Monoclinic HfZr2Pd4As4 from first principles

The starting structure is a calculated one from the Open Quantum Materials Database.

Method
We optimised the atoms and lattice with plane-wave r2SCAN in VASP, keeping the symmetry. We then ran the hybrid HSE06 (VASP) on the result. For comparison we relaxed it with PBEsol (VASP) and the machine-learned potential PET-MAD-S 1.6.

Computing times, on virtual CPUs of a shared Intel Xeon server
Method | k-points | One run
r2SCAN (VASP) | 5×8×4 | not given
r2SCAN (GPAW) | 5×8×4 | 7.5 min on 8 CPUs
PBEsol (VASP) | 5×8×4 | not given
TPSS (VASP) | 5×8×4 | not given
mBEEF (VASP) | 5×8×4 | not given
HSE06 (VASP) | 6×8×4 | not given
PET-MAD-S 1.6 | n/a | under 1 s on 1 CPU
One run is the wall time to compute the 11-atom cell from scratch, at fixed geometry with those k-points, plus any analysis of its bands, orbitals and charges, which differs between methods. HSE06 (VASP) takes its exact exchange from every second k-point along each axis.

HSE06 tends to make a metal's bands too wide and its moments too large, so a GGA is often nearer to measurement. The density of states is a broadened average over interpolated bands, and can be 20% or more from the value at the Fermi level itself. The k-mesh alone can make changes of about 3% in the density of states, so its trend here is hardly resolved. A review of the runs doubts the density of states, as the average over energy may be far from the value at the Fermi level itself, and can even change the other way.

Structure
The crystal is monoclinic, Pm (No. 6), with a = 6.632 Å, b = 3.914 Å, c = 7.693 Å, β = 90.3°. Its sites are As 1a (0.702, 0, 0.429), 1a (0.212, 0, 0.685), 1b (0.719, 1/2, 0.937), 1b (0.239, 1/2, 0.185); Zr 1b (0.923, 1/2, 0.624), 1b (0.428, 1/2, 0.490); Pd 1a (0.612, 0, 0.753), 1a (0.103, 0, 0.368), 1b (0.835, 1/2, 0.246), 1b (0.315, 1/2, 0.873); Hf 1a (0.001, 0, 0.001).

Stability
At 0 K, PET-MAD-S 1.6 finds no imaginary vibration in a supercell of 44 atoms.

Properties
Formation energy (eV/atom): r2SCAN gives −0.918, PBEsol gives −0.884, PET-MAD-S 1.6 gives −0.883
Volume per atom (Å³): r2SCAN gives 18.15, PBEsol gives 17.68, PET-MAD-S 1.6 gives 18.19
Bulk modulus (GPa): PET-MAD-S 1.6 gives 124
Density of states within 0.4 eV of E_F (states/eV per atom): r2SCAN gives 0.20, HSE06 gives 0.12, PBEsol gives 0.25

It has no band gap in r2SCAN, and the states at the Fermi level are mainly Pd d and Zr d. It has none in HSE06 either.